Magnetic moments of CrFe2P (I-4)

The starting structure is that of Fe3B (I-4), with the Fe on one of its sites replaced by Cr, and B replaced by P.

Method
VASP relaxed the atoms and the lattice in PBE, with PBE PAW potentials (P, Cr_pv, Fe_pv), a 520 eV cutoff, Gaussian smearing of 0.1 eV and 7×7×7 k-points along the computed cell's own vectors. The spins are collinear and spin–orbit coupling is left out, so no moment has an orbital part. An atom's moment is the part within a sphere round it, so the atoms' moments needn't add up to the cell's. In a test, such moments on V to Ni lay typically 0.2 to 0.4 μB from measured ordered moments. In a test, a search of spin orders like the one below ended with antiparallel spins for three in four known antiferromagnets, and with parallel ones for seven in eight ferromagnets.

Computing times, on virtual CPUs of a shared server
Method | k-points | Work | Runs | Total CPU time
PBE (VASP) | 7×7×7 | 1 cell of 16 atoms, relaxed | 6 | 49 h
A total includes any relaxation, mostly from another method's geometry, and further runs for band edges, spin states, other properties or references, whose cells and meshes can differ.

The PBE formation energy is against the pure elements, each relaxed by the same method, and has no fitted corrections. In a test on known compounds, such values lay typically 0.05 eV per atom from measured enthalpies, and over 0.18 in one case of ten. It doesn't show whether the crystal is stable against other compounds.

Results
Net spin moment of the 16-atom cell: PBE gives 11.29 μB
Formation energy: PBE gives −0.310 eV/atom
Volume: PBE gives 11.12 Å³ per atom

In PBE the state given has parallel spins, and no gap or one of under 0.1 eV. Its spins started with sizes of 3 μB on Cr and 3 μB on Fe. The crystal was first relaxed from a start with parallel spins, and two other patterns of signs were then tried at that geometry. The first state is the one given. The nearest other had antiparallel spins that cancel, and lay 66 meV per atom of Fe above it. An order that wasn't tried may lie lower. The relaxation kept the symmetry of the atoms and their starting spins. Any distortions of under 0.02 Å were then averaged out.

Structure
The crystal is tetragonal (I-4). Its 16-atom cell in extended XYZ format, in Å:
16
Lattice="-4.5037 4.5037 2.1935 4.5037 -4.5037 2.1935 4.5037 4.5037 -2.1935" pbc="T T T"
P 1.885 0.302 1.123
P 2.619 4.202 -1.07
P 4.805 2.619 1.07
P -0.302 1.885 3.264
Cr 2.853 2.021 -0.039
Cr 1.65 2.482 2.155
Cr 2.021 6.154 0.039
Cr 2.482 -1.65 2.232
Fe 3.762 0.917 2.289
Fe 0.741 3.586 0.096
Fe 5.421 0.741 -0.096
Fe -0.917 3.762 2.098
Fe 1.293 0.228 3.347
Fe 3.211 4.276 1.153
Fe 4.731 3.211 -1.153
Fe -0.228 1.293 1.04

Spin moments in μB, in the same order of atoms:
PBE: −0.03 −0.03 −0.03 −0.03 0.04 0.04 0.04 0.04 1.94 1.94 1.94 1.94 0.94 0.94 0.94 0.94